Crystal record: BaSrZn2O4 (Amm2)

BaSrZn2O4 was modelled from BaZnO2 (Cmcm) by replacing 50% of the Ba by Sr in an ordered pattern.

Our DFT code relaxed the cell in HSE06, with our DFT code's soft PAW datasets, plane waves to 420 eV, Gaussian smearing of 0.02 eV. A copy was also relaxed with r2SCAN (our DFT code), the machine-learned potential SevenNet-0 and MS1 (VASP).

Computing times, on virtual CPUs of a shared AMD EPYC server
Method | k-points | One run
HSE06 (our DFT code) | 7×7×4 | 2.2 min on 2 CPUs
HSE06 (VASP) | 5×5×3 | not given
r2SCAN (our DFT code) | 7×7×4 | 68 s on 1 CPU
MS1 (VASP) | 7×7×4 | not given
mBJ (VASP) | 7×7×4 | not given
DD-r2SCANH (VASP) | 4×4×2 | not given
HSE06+BSE (VASP) | 8×8×4 | not given
SevenNet-0 | n/a | under 1 s on 1 CPU
One run is the wall time to compute the 8-atom cell from scratch, at fixed geometry with those k-points, plus any analysis of its bands, orbitals and charges, which differs between methods. One run of DD-r2SCANH (VASP) leaves out the run for its permittivity. Semilocal runs correct the energies, forces and stresses of HSE06 (VASP) for a coarse k-mesh, and a single run's time leaves them out. The time of a method with +BSE in its name includes its semilocal bands and screening, but not the run whose gap it borrows.

MS1 is a meta-GGA “made simple”, with one fitted parameter. MS1 typically makes a semiconductor's gap 0.6 eV too narrow.

The crystal is orthorhombic, Amm2 (No. 38), with a = 5.902 Å, b = 3.409 Å, c = 11.680 Å. Its sites are O 4c (0.259, 0, 0.9952), 2b (1/2, 0, 0.7038), 2a (0, 0, 0.3029); Zn 2b (1/2, 0, 0.1126), 2a (0, 0, 0.8887); Sr 2b (1/2, 0, 0.3774); Ba 2a (0, 0, 0.6242). Ba has 6 O at 2.69 to 2.74 Å; Sr has 6 O at 2.61 to 2.65 Å; Zn has 4 O at 1.97 to 2.01 Å.

At 0 K, PBEsol in our DFT code finds almost no stiffness against one strain.

Property | HSE06 | r2SCAN | SevenNet-0 | MS1
Band gap (eV) | 3.81 | 2.75 | n/a | 2.49
Formation energy (eV/atom) | −2.108 | −2.277 | −2.067 | −2.116
Volume per atom (Å³) | 14.69 | 14.65 | 15.27 | 14.95
Harmonic-mean electron mass (m_e) | n/a | 0.342 | n/a | 0.332

In HSE06 the gap is direct; the valence edge is mainly O p; the conduction edge is mainly Zn s and O s. mBJ in the program VASP disagrees on the harmonic-mean electron mass, giving 0.451 m_e. The hybrid DD-r2SCANH in the program VASP disagrees on the band gap, giving 4.91 eV. Excitons were added by the Bethe-Salpeter equation (HSE06+BSE, in VASP), on r2SCAN bands moved rigidly to the gap of HSE06. The equation's k-mesh and limited bands can put its refractive index 5% off, or 10% near the absorption edge. HSE06's gap is often 1 to 3 eV too narrow in a wide-gap crystal, and about 1 eV in a thin film, which puts the excitons too low by as much, and an index up to 15% too high. In HSE06+BSE, the mean refractive index at 589 nm is 2.09.